Relaxed structures: CdHg5S5Se

In CdHg5S5Se, one S atom in 15 (site 3 of 5) was replaced by N, P or Br. All runs used one cell of 36 atoms, in which the atoms and the lattice relaxed.

N substituting for S (site 3 of 5) in CdHg5S5Se (P3m1), 1 in 15, relaxed in PBEsol (VASP):
{"group": "P31m", "cell": {"a": 7.177, "c": 20.458}, "sites": [["Cd", "1a", 0, 0, 0.1697], ["Cd", "2b", "1/3", "2/3", 0.1725], ["Hg", "1a", 0, 0, 0.5138], ["Hg", "1a", 0, 0, 0.8308], ["Hg", "2b", "1/3", "2/3", 0.5033], ["Hg", "2b", "1/3", "2/3", 0.8175], ["Hg", "3c", 0, 0.2917, 0.6535], ["Hg", "3c", 0, 0.3311, 0.3382], ["Hg", "3c", 0, 0.3418, 0.0072], ["N", "1a", 0, 0, 0.6215], ["S", "1a", 0, 0, 0.2932], ["S", "2b", "1/3", "2/3", 0.2956], ["S", "2b", "1/3", "2/3", 0.6274], ["S", "3c", 0, 0.3266, 0.7833], ["S", "3c", 0, 0.329, 0.4617], ["S", "3c", 0, 0.3351, 0.1308], ["Se", "1a", 0, 0, 0.96], ["Se", "2b", "1/3", "2/3", 0.952]]}

P substituting for S (site 3 of 5) in CdHg5S5Se (P3m1), 1 in 15, relaxed in PBEsol (VASP):
{"group": "P31m", "cell": {"a": 7.236, "c": 20.593}, "sites": [["Cd", "1a", 0, 0, 0.8289], ["Cd", "2b", "1/3", "2/3", 0.83], ["Hg", "1a", 0, 0, 0.176], ["Hg", "1a", 0, 0, 0.4958], ["Hg", "2b", "1/3", "2/3", 0.1736], ["Hg", "2b", "1/3", "2/3", 0.5005], ["Hg", "3c", 0, 0.6655, 0.6655], ["Hg", "3c", 0, 0.6682, 0.9919], ["Hg", "3c", 0, 0.6785, 0.3406], ["P", "1a", 0, 0, 0.3767], ["S", "1a", 0, 0, 0.7065], ["S", "2b", "1/3", "2/3", 0.3755], ["S", "2b", "1/3", "2/3", 0.7074], ["S", "3c", 0, 0.6646, 0.212], ["S", "3c", 0, 0.6667, 0.5424], ["S", "3c", 0, 0.6672, 0.8689], ["Se", "1a", 0, 0, 0.0438], ["Se", "2b", "1/3", "2/3", 0.0423]]}

Br substituting for S (site 3 of 5) in CdHg5S5Se (P3m1), 1 in 15, relaxed in PBEsol (VASP):
{"group": "P31m", "cell": {"a": 7.325, "c": 20.565}, "sites": [["Br", "1a", 0, 0, 0.6248], ["Cd", "1a", 0, 0, 0.1706], ["Cd", "2b", "1/3", "2/3", 0.1688], ["Hg", "1a", 0, 0, 0.4803], ["Hg", "1a", 0, 0, 0.8238], ["Hg", "2b", "1/3", "2/3", 0.4894], ["Hg", "2b", "1/3", "2/3", 0.8347], ["Hg", "3c", 0, 0.3265, 0.0089], ["Hg", "3c", 0, 0.3348, 0.3287], ["Hg", "3c", 0, 0.3856, 0.6709], ["S", "1a", 0, 0, 0.2945], ["S", "2b", "1/3", "2/3", 0.293], ["S", "2b", "1/3", "2/3", 0.6182], ["S", "3c", 0, 0.332, 0.1329], ["S", "3c", 0, 0.3351, 0.4566], ["S", "3c", 0, 0.3379, 0.791], ["Se", "1a", 0, 0, 0.9553], ["Se", "2b", "1/3", "2/3", 0.9626]]}
